Relaxed structures: CsI3

In CsI3, one I atom in 24 (4-fold site) was replaced by S or Se. All runs used one cell of 32 atoms, in which the atoms and the lattice relaxed.

Se substituting for I (4-fold site) in CsI3 (Pnma), 1 in 24, spin-polarized, relaxed in PBEsol (VASP):
32
Lattice="-0.061 6.8183 10.2516 -0.061 -6.8183 10.2516 10.6406 6.8183 -0.0641" pbc="T T T"
I 9.848 5.142 2.454
I 1.756 1.705 3.656
I 6.677 5.135 4.51
Cs 8.731 8.523 4.663
Cs 1.939 -1.699 5.417
Se 3.307 1.705 5.996
I 8.913 5.147 6.496
I 5.577 1.705 7.474
I 6.135 8.523 7.576
I 1.029 1.705 7.666
I 3.504 -1.707 8.857
I 3.504 5.116 8.857
I 9.234 1.705 9.526
I 9.404 8.523 9.576
Cs 7.205 -1.734 9.842
Cs 7.205 5.143 9.842
Cs 3.414 8.523 10.547
Cs 3.319 1.705 10.697
I 1.276 -1.742 10.844
I 1.276 5.151 10.844
I 6.997 1.705 11.51
I 7.09 8.523 11.611
I 9.787 5.085 12.706
I 4.502 -1.708 12.823
I 4.502 5.117 12.823
I 1.62 1.705 14.006
I 6.616 5.092 14.761
Cs 8.589 8.523 15.109
Cs 1.878 -1.71 15.669
I 3.904 1.705 15.946
I 8.852 5.081 16.748
I 0.705 1.705 17.976
